Computed properties of RbWCl6 (R-3m)

The starting structure is a calculated one from the Alexandria database (agm003767123).

Method
We optimised the atoms and lattice with plane-wave r2SCAN in our DFT code, keeping the symmetry. We then ran the hybrid HSE06 (our DFT code) and r2SCAN+SOC (our DFT code) on the result. For comparison we relaxed it with PBEsol (our DFT code).

Computing times, on virtual CPUs of a shared Intel Xeon server
Method | k-points | One run
r2SCAN (our DFT code) | 6×6×6 | 90 s on 1 CPU
r2SCAN (VASP) | 6×6×6 | not given
PBEsol (our DFT code) | 6×6×6 | 50 s on 1 CPU
MS-PBEl (VASP) | 6×6×6 | not given
r2SCAN+SOC (our DFT code) | 6×6×6 | 2 min on 4 CPUs
HSE06 (our DFT code) | 6×6×6 | 71 s on 6 CPUs
One run is the wall time to compute the 8-atom cell from scratch, at fixed geometry with those k-points, plus any analysis of its bands, orbitals and charges, which differs between methods.

HSE06 tends to make a metal's bands too wide and its moments too large, so a GGA is often nearer to measurement. The density of states is a broadened average over interpolated bands, and can be 20% or more from the value at the Fermi level itself.

Properties
Property | Method and value
Formation energy (eV/atom) | r2SCAN gives −1.364, PBEsol gives −1.211
Volume per atom (Å³) | r2SCAN gives 28.32, PBEsol gives 27.59
Bulk modulus (GPa) | PBEsol gives 11
Density of states at E_F (states/eV per atom) | r2SCAN gives 1.32, HSE06 gives 0.61, PBEsol gives 1.26, r2SCAN+SOC gives 1.05
Shear modulus (GPa) | PBEsol gives 5
Debye temperature from elasticity (K) | PBEsol gives 125
Highest phonon at Γ (cm⁻¹) | PBEsol gives 380

It has no band gap in r2SCAN, and the states at the Fermi level are mainly W d and Cl p. It has none in HSE06 either.

Stability
At 0 K, PBEsol finds a vibration that is very soft or unstable.

Structure
data_RbWCl6
_symmetry_space_group_name_H-M 'R-3m'
_symmetry_Int_Tables_number 166
_cell_length_a 9.551
_cell_length_b 9.551
_cell_length_c 8.605
_cell_angle_alpha 90
_cell_angle_beta 90
_cell_angle_gamma 120
loop_
_atom_site_label
_atom_site_fract_x
_atom_site_fract_y
_atom_site_fract_z
Cl1 0.2185 0.4371 0.01
Rb1 0 0 0
W1 0 0 0.5